Relaxed structures: BiSe

Biaxial strain was applied to BiSe in the (0001) plane. Positive strain is tensile. The atoms and the rest of the lattice relaxed, so that the only stress is the imposed one.

BiSe (P-3m1), -1.6% biaxial strain in the (0001) plane, relaxed in PBE+D3(BJ) (GPAW):
{"group": "P-3m1", "cell": {"a": 4.15, "c": 23.058}, "sites": [["Bi", "2c", 0, 0, 0.1209], ["Bi", "2d", "1/3", "2/3", 0.4605], ["Bi", "2d", "1/3", "2/3", 0.7143], ["Se", "2c", 0, 0, 0.355], ["Se", "2d", "1/3", "2/3", 0.2044], ["Se", "2d", "1/3", "2/3", 0.9465]]}

BiSe (P-3m1), +0.8% biaxial strain in the (0001) plane, relaxed in PBE+D3(BJ) (GPAW):
{"group": "P-3m1", "cell": {"a": 4.251, "c": 22.397}, "sites": [["Bi", "2c", 0, 0, 0.1204], ["Bi", "2d", "1/3", "2/3", 0.4605], ["Bi", "2d", "1/3", "2/3", 0.7141], ["Se", "2c", 0, 0, 0.3549], ["Se", "2d", "1/3", "2/3", 0.2045], ["Se", "2d", "1/3", "2/3", 0.9465]]}

BiSe (P-3m1), +1.6% biaxial strain in the (0001) plane, relaxed in PBE+D3(BJ) (GPAW):
{"group": "P-3m1", "cell": {"a": 4.285, "c": 22.184}, "sites": [["Bi", "2c", 0, 0, 0.1202], ["Bi", "2d", "1/3", "2/3", 0.4605], ["Bi", "2d", "1/3", "2/3", 0.7141], ["Se", "2c", 0, 0, 0.3547], ["Se", "2d", "1/3", "2/3", 0.2044], ["Se", "2d", "1/3", "2/3", 0.9466]]}

BiSe (P-3m1), +1.6% biaxial strain in the (0001) plane, other dimensions held, relaxed in PBE+D3(BJ) (GPAW):
{"group": "P-3m1", "cell": {"a": 4.285, "c": 22.609}, "sites": [["Bi", "2c", 0, 0, 0.1216], ["Bi", "2d", "1/3", "2/3", 0.4611], ["Bi", "2d", "1/3", "2/3", 0.714], ["Se", "2c", 0, 0, 0.3539], ["Se", "2d", "1/3", "2/3", 0.2051], ["Se", "2d", "1/3", "2/3", 0.9443]]}
